Relaxed structures: Zn2PBr

In Zn2PBr, a fraction x of the Br atoms was replaced by Cl. Every composition used one cell of 8 atoms with 2 of these sites, and the atoms and the lattice relaxed.

Zn2PBr (I-42d), relaxed in PBEsol+D3(BJ) (VASP):
{"group": "I-42d", "cell": {"a": 5.58, "c": 11.362}, "sites": [["Br", "4b", 0, 0, 0.5], ["P", "4a", 0, 0, 0], ["Zn", "8d", 0.1889, 0.75, 0.125]]}

Zn2PBr (I-42d), relaxed in mBEEF (VASP):
{"group": "I-42d", "cell": {"a": 5.776, "c": 11.633}, "sites": [["Br", "4b", 0, 0, 0.5], ["P", "4a", 0, 0, 0], ["Zn", "8d", 0.1738, 0.75, 0.125]]}

Zn2PBr (I-42d), relaxed in PBE0-1/3 (VASP):
{"group": "I-42d", "cell": {"a": 5.741, "c": 11.563}, "sites": [["Br", "4b", 0, 0, 0.5], ["P", "4a", 0, 0, 0], ["Zn", "8d", 0.1811, 0.75, 0.125]]}

Zn2PBr (I-42d), relaxed in HSE06 (VASP):
{"group": "I-42d", "cell": {"a": 5.759, "c": 11.592}, "sites": [["Br", "4b", 0, 0, 0.5], ["P", "4a", 0, 0, 0], ["Zn", "8d", 0.1805, 0.75, 0.125]]}

Zn2PBr (I-42d), relaxed in AM05 (SIESTA):
{"group": "I-42d", "cell": {"a": 5.721, "c": 11.51}, "sites": [["Br", "4b", 0, 0, 0.5], ["P", "4a", 0, 0, 0], ["Zn", "8d", 0.1844, 0.75, 0.125]]}

Zn4P2BrCl (I-4), relaxed in PBEsol+D3(BJ) (VASP):
{"group": "I-4", "cell": {"a": 5.5, "c": 11.325}, "sites": [["Br", "2b", 0, 0, 0.5], ["Cl", "2d", 0, 0.5, 0.75], ["P", "2a", 0, 0, 0], ["P", "2c", 0, 0.5, 0.25], ["Zn", "8g", 0.1968, 0.7556, 0.1273]]}

Zn4P2BrCl (I-4), relaxed in PBE0-1/3 (VASP):
{"group": "I-4", "cell": {"a": 5.662, "c": 11.538}, "sites": [["Br", "2b", 0, 0, 0.5], ["Cl", "2d", 0, 0.5, 0.75], ["P", "2a", 0, 0, 0], ["P", "2c", 0, 0.5, 0.25], ["Zn", "8g", 0.1885, 0.7542, 0.1268]]}

Zn4P2BrCl (I-4), relaxed in HSE06 (VASP):
{"group": "I-4", "cell": {"a": 5.677, "c": 11.559}, "sites": [["Br", "2b", 0, 0, 0.5], ["Cl", "2d", 0, 0.5, 0.75], ["P", "2a", 0, 0, 0], ["P", "2c", 0, 0.5, 0.25], ["Zn", "8g", 0.1879, 0.7541, 0.1267]]}

Zn4P2BrCl (I-4), relaxed in AM05 (SIESTA):
{"group": "I-4", "cell": {"a": 5.639, "c": 11.485}, "sites": [["Br", "2b", 0, 0, 0.5], ["Cl", "2d", 0, 0.5, 0.75], ["P", "2a", 0, 0, 0], ["P", "2c", 0, 0.5, 0.25], ["Zn", "8g", 0.1913, 0.7546, 0.127]]}

Zn2PCl (I-42d), relaxed in PBEsol+D3(BJ) (VASP):
{"group": "I-42d", "cell": {"a": 5.413, "c": 11.299}, "sites": [["Cl", "4b", 0, 0, 0.5], ["P", "4a", 0, 0, 0], ["Zn", "8d", 0.2048, 0.75, 0.125]]}

Zn2PCl (I-42d), relaxed in r2SCAN (GPAW):
{"group": "I-42d", "cell": {"a": 5.521, "c": 11.434}, "sites": [["Cl", "4b", 0, 0, 0.5], ["P", "4a", 0, 0, 0], ["Zn", "8d", 0.197, 0.75, 0.125]]}

Zn2PCl (I-42d), relaxed in mBEEF (VASP):
{"group": "I-42d", "cell": {"a": 5.578, "c": 11.645}, "sites": [["Cl", "4b", 0, 0, 0.5], ["P", "4a", 0, 0, 0], ["Zn", "8d", 0.1901, 0.75, 0.125]]}

Zn2PCl (I-42d), relaxed in PBE0-1/3 (VASP):
{"group": "I-42d", "cell": {"a": 5.573, "c": 11.514}, "sites": [["Cl", "4b", 0, 0, 0.5], ["P", "4a", 0, 0, 0], ["Zn", "8d", 0.1964, 0.75, 0.125]]}

Zn2PCl (I-42d), relaxed in HSE06 (VASP):
{"group": "I-42d", "cell": {"a": 5.588, "c": 11.536}, "sites": [["Cl", "4b", 0, 0, 0.5], ["P", "4a", 0, 0, 0], ["Zn", "8d", 0.1958, 0.75, 0.125]]}
